Relaxed structures: TiAl2

In TiAl2, a fraction x of the Ti atoms was replaced by Nb. Every composition used one cell of 12 atoms with 4 of these sites, and the atoms and the lattice relaxed.

TiAl2 (P2/m), relaxed in r2SCAN (VASP):
{"group": "P2/m", "cell": {"a": 3.909, "b": 3.992, "c": 6.344, "beta": 107.93}, "sites": [["Al", "1a", 0, 0, 0], ["Al", "1e", 0.5, 0.5, 0], ["Al", "2n", 0.1724, 0.5, 0.3448], ["Ti", "2m", 0.3433, 0, 0.6868]]}

TiAl2 (P2/m), relaxed in PBEsol (VASP):
{"group": "P2/m", "cell": {"a": 3.901, "b": 3.973, "c": 6.333, "beta": 107.93}, "sites": [["Al", "1a", 0, 0, 0], ["Al", "1e", 0.5, 0.5, 0], ["Al", "2n", 0.1728, 0.5, 0.3455], ["Ti", "2m", 0.3435, 0, 0.6872]]}

Ti3NbAl8 (Cm), relaxed in PBEsol (VASP):
{"group": "Cm", "cell": {"a": 7.798, "b": 7.934, "c": 6.371, "beta": 107.81}, "sites": [["Al", "2a", 0.0013, 0.5, 0.0015], ["Al", "2a", 0.4994, 0.5, 0.0011], ["Al", "4b", 0.0861, 0.2509, 0.3446], ["Al", "4b", 0.2505, 0.2508, 0.0021], ["Al", "4b", 0.4129, 0.2501, 0.6518], ["Nb", "2a", 0.1729, 0, 0.6916], ["Ti", "2a", 0.1718, 0.5, 0.688], ["Ti", "2a", 0.3277, 0, 0.3102], ["Ti", "2a", 0.3278, 0.5, 0.3106]]}

TiNbAl4 (Pm), relaxed in r2SCAN (VASP):
{"group": "Pm", "cell": {"a": 3.916, "b": 3.968, "c": 6.416, "beta": 107.76}, "sites": [["Al", "1a", 0.0015, 0, 0.003], ["Al", "1b", 0.1713, 0.5, 0.3425], ["Al", "1b", 0.5022, 0.5, 0.0043], ["Al", "1b", 0.8248, 0.5, 0.6496], ["Nb", "1a", 0.3458, 0, 0.6924], ["Ti", "1a", 0.6545, 0, 0.3081]]}

TiNbAl4 (Pm), relaxed in PBEsol (VASP):
{"group": "Pm", "cell": {"a": 3.906, "b": 3.954, "c": 6.403, "beta": 107.75}, "sites": [["Al", "1a", 0.0015, 0, 0.003], ["Al", "1b", 0.1717, 0.5, 0.3432], ["Al", "1b", 0.5022, 0.5, 0.0044], ["Al", "1b", 0.8245, 0.5, 0.6491], ["Nb", "1a", 0.3457, 0, 0.6921], ["Ti", "1a", 0.6545, 0, 0.3081]]}

TiNb3Al8 (Cm), relaxed in PBEsol (VASP):
{"group": "Cm", "cell": {"a": 7.829, "b": 7.871, "c": 6.466, "beta": 107.61}, "sites": [["Al", "2a", 0.0017, 0.5, 0.0009], ["Al", "2a", 0.4991, 0.5, 0.0024], ["Al", "4b", 0.0871, 0.2499, 0.3483], ["Al", "4b", 0.2504, 0.2507, 0.002], ["Al", "4b", 0.4119, 0.2488, 0.6476], ["Nb", "2a", 0.1719, 0, 0.6971], ["Nb", "2a", 0.1765, 0.5, 0.6971], ["Nb", "2a", 0.3253, 0, 0.2998], ["Ti", "2a", 0.3265, 0.5, 0.3068]]}

NbAl2 (P2/m), relaxed in r2SCAN (VASP):
{"group": "P2/m", "cell": {"a": 3.935, "b": 3.922, "c": 6.545, "beta": 107.48}, "sites": [["Al", "1a", 0, 0, 0], ["Al", "1e", 0.5, 0.5, 0], ["Al", "2n", 0.1769, 0.5, 0.3537], ["Nb", "2m", 0.3508, 0, 0.7022]]}

NbAl2 (P2/m), relaxed in PBEsol (VASP):
{"group": "P2/m", "cell": {"a": 3.923, "b": 3.911, "c": 6.527, "beta": 107.49}, "sites": [["Al", "1a", 0, 0, 0], ["Al", "1e", 0.5, 0.5, 0], ["Al", "2n", 0.1768, 0.5, 0.3535], ["Nb", "2m", 0.3504, 0, 0.7015]]}
